Relaxed structures: CuAlO2

One point defect at a time was put into CuAlO2: Al-on-Cu antisite; Al vacancy; Cu-on-Al antisite. The perfect cell has 32 atoms. Its lattice was held, and the atoms relaxed.

A neutral Al-on-Cu antisite in CuAlO2 (P63/mmc), 32-atom cell, relaxed in PBEsol (VASP):
{"group": "P-6m2", "cell": {"a": 5.701, "c": 11.285}, "sites": [["Al", "1b", 0, 0, 0.5], ["Al", "2i", "2/3", "1/3", 0.2495], ["Al", "6n", 0.1669, 0.3339, 0.2479], ["Cu", "1c", "1/3", "2/3", 0], ["Cu", "3j", 0.3348, 0.1674, 0], ["Cu", "3k", 0.0013, 0.5006, 0.5], ["O", "2g", 0, 0, 0.3331], ["O", "2h", "1/3", "2/3", 0.1634], ["O", "6n", 0.0006, 0.5003, 0.3339], ["O", "6n", 0.3339, 0.1669, 0.1636]]}

A neutral Al vacancy in CuAlO2 (P63/mmc), 32-atom cell, spin-polarized, relaxed in PBEsol (VASP):
{"group": "P-3m1", "cell": {"a": 5.701, "c": 11.285}, "sites": [["Al", "1b", 0, 0, 0.5], ["Al", "3e", 0, 0.5, 0], ["Al", "3f", 0, 0.5, 0.5], ["Cu", "2d", "1/3", "2/3", 0.75], ["Cu", "6i", 0.1743, 0.3487, 0.2475], ["O", "2d", "1/3", "2/3", 0.5854], ["O", "2d", "1/3", "2/3", 0.9109], ["O", "6i", 0.1665, 0.3329, 0.4136], ["O", "6i", 0.1794, 0.3587, 0.0901]]}

A neutral Cu-on-Al antisite in CuAlO2 (P63/mmc), 32-atom cell, spin-polarized, relaxed in PBEsol (VASP):
{"group": "P-3m1", "cell": {"a": 5.701, "c": 11.285}, "sites": [["Al", "1b", 0, 0, 0.5], ["Al", "3e", 0, 0.5, 0], ["Al", "3f", 0, 0.5, 0.5], ["Cu", "1a", 0, 0, 0], ["Cu", "2d", "1/3", "2/3", 0.7498], ["Cu", "6i", 0.1703, 0.3406, 0.2501], ["O", "2d", "1/3", "2/3", 0.5854], ["O", "2d", "1/3", "2/3", 0.913], ["O", "6i", 0.1666, 0.3332, 0.4145], ["O", "6i", 0.1742, 0.3484, 0.0884]]}
